Relaxed structures: Au7Ag2In2

One point defect at a time was put into Au7Ag2In2: Ag-on-Au antisite (10-fold site); Au vacancy (11-fold site). The perfect cell has 33 atoms. Its lattice was held, and the atoms relaxed.

Au7Ag2In2 (C2/m), relaxed in r2SCAN:
{"group": "C2/m", "cell": {"a": 9.191, "b": 9.812, "c": 5.344, "beta": 118.4}, "sites": [["Ag", "4g", 0, 0.1541, 0], ["Au", "2c", 0, 0, 0.5], ["Au", "4i", 0.2128, 0.5, 0.9421], ["Au", "8j", 0.1767, 0.2426, 0.6826], ["In", "4i", 0.1375, 0.5, 0.3794]]}

A neutral Ag-on-Au antisite (10-fold site) in Au7Ag2In2 (C2/m), 33-atom cell, relaxed in r2SCAN:
33
Lattice="-6.6237 0 -4.7372 0 -9.8122 0 -7.1626 4.9061 4.6613" pbc="T T T"
Ag -6.624 -8.287 -4.735
Ag -6.624 -1.525 -4.735
In -6.34 -4.906 -2.968
Au -3.328 -4.906 -2.376
Au -7.929 0 -2.38
In -9.491 -4.906 -1.858
In -4.879 0 -1.804
Au -6.774 -7.43 -1.536
Au -2.153 -7.287 -1.52
Au -11.332 -2.545 -1.519
Au -2.153 -2.526 -1.52
Au -6.774 -2.382 -1.536
Au -11.332 2.545 -1.519
Au -7.107 -4.906 -0.328
Au -11.667 0 -0.335
Au -2.478 0 -0.278
Ag -4.605 -6.413 -0.052
Ag -4.605 -3.399 -0.052
Ag -9.184 -1.518 -0.02
Ag -9.184 1.518 -0.02
Ag -11.325 -4.906 0.19
Au -2.109 -4.906 0.243
Au -6.696 0 0.234
Au -11.634 -2.412 1.444
Au -11.634 2.412 1.444
Au -2.46 -7.435 1.463
Au -7.003 -2.52 1.458
Au -2.46 -2.377 1.463
Au -7.003 2.52 1.458
In -8.853 -4.906 1.761
In -4.307 0 1.761
Au -5.864 -4.906 2.313
In -7.44 0 2.88

A neutral Ag-on-Au antisite (10-fold site) in Au7Ag2In2 (C2/m), 33-atom cell, relaxed in PBEsol:
33
Lattice="-6.5953 0 -4.6826 0 -9.7172 0 -7.1124 4.8586 4.5804" pbc="T T T"
In -6.334 -4.859 -2.99
Au -7.879 0 -2.369
Au -3.308 -4.859 -2.345
In -9.418 -4.859 -1.782
In -4.83 0 -1.738
Au -6.736 -7.361 -1.53
Au -2.155 -7.216 -1.507
Au -11.283 -2.518 -1.537
Au -2.155 -2.501 -1.507
Au -6.736 -2.356 -1.53
Au -11.283 2.518 -1.537
Au -11.541 0 -0.356
Au -6.989 -4.859 -0.334
Au -2.404 0 -0.284
Ag -4.573 -6.385 -0.047
Ag -4.573 -3.332 -0.047
Ag -9.133 -1.535 -0.049
Ag -9.133 1.535 -0.049
Ag -11.323 -4.859 0.172
Au -2.157 -4.859 0.243
Au -6.722 0 0.217
Au -6.962 -2.498 1.43
Au -11.557 -2.377 1.401
Au -11.557 2.377 1.401
Au -6.962 2.498 1.43
Au -2.424 -7.362 1.452
Au -2.424 -2.355 1.452
In -8.847 -4.859 1.644
In -4.303 0 1.67
Au -5.837 -4.859 2.275
In -7.371 0 2.877
Ag -7.113 -3.317 4.579
Ag -7.113 3.317 4.579

A neutral Au vacancy (11-fold site) in Au7Ag2In2 (C2/m), 33-atom cell, relaxed in r2SCAN:
32
Lattice="-6.6237 0 -4.7372 0 -9.8122 0 -7.1626 4.9061 4.6613" pbc="T T T"
In -6.243 -4.804 -2.921
Au -7.828 0.243 -2.424
Au -3.229 -4.922 -2.296
Au -6.578 -2.224 -1.888
In -9.61 -4.79 -1.799
In -4.766 0.344 -1.734
Au -2.59 -7.487 -1.433
Au -6.809 -7.164 -1.432
Au -11.178 2.554 -1.413
Au -2.29 -0.269 -0.427
Au -11.585 -0.021 -0.38
Au -7.275 -4.538 -0.287
Ag -9.134 -1.719 -0.18
Ag -0.162 -8.224 -0.096
Ag -4.634 -6.017 0.029
Ag -4.687 -3.055 0.029
Ag -9.022 1.314 0.059
Au -11.641 -4.989 0.232
Au -6.539 -0.343 0.21
Au -2.076 -4.54 0.272
Au -11.756 -2.308 1.256
Au -2.383 -7.175 1.433
Au -6.684 2.187 1.444
In -8.866 -5.787 1.626
Au -2.519 -2.16 1.612
Au -11.189 2.475 1.622
Au -7.298 -2.598 1.738
In -4.153 0.212 1.698
Au -6.117 -5.059 2.35
In -7.512 -0.091 2.887
Au -4.835 -2.622 3.131
Ag -7.292 2.698 4.483

A neutral Au vacancy (11-fold site) in Au7Ag2In2 (C2/m), 33-atom cell, relaxed in PBEsol:
32
Lattice="-6.5953 0 -4.6826 0 -9.7172 0 -7.1124 4.8586 4.5804" pbc="T T T"
Au -8.892 -7.165 -3.119
In -6.246 -4.872 -2.905
Au -7.597 0.153 -2.524
Au -3.3 -4.787 -2.205
Au -6.683 -2.344 -1.753
In -9.519 -4.681 -1.71
In -4.531 0.362 -1.637
Au -11.197 2.608 -1.531
Au -6.581 -7.231 -1.415
Au -2.462 -7.257 -1.326
Au -2.002 -0.159 -0.468
Au -11.55 0.031 -0.442
Ag -9.114 -1.591 -0.291
Au -7.111 -4.696 -0.225
Ag -9.026 1.345 -0.102
Ag -0.057 -7.838 -0.019
Ag -4.653 -3.093 -0.002
Au -6.532 -0.259 0.114
Au -11.596 -4.884 0.218
Ag -4.584 -6.017 0.264
Au -2.091 -4.577 0.306
Au -11.463 -2.257 1.213
Au -6.783 2.201 1.412
Au -7.247 -2.558 1.546
Au -2.506 -2.122 1.49
Au -11.366 2.403 1.463
In -9.04 3.902 1.472
In -4.096 0.205 1.588
Au -6.483 -5.009 2.565
In -7.499 -0.11 2.794
Au -4.832 -2.595 2.982
Ag -7.231 2.511 4.443
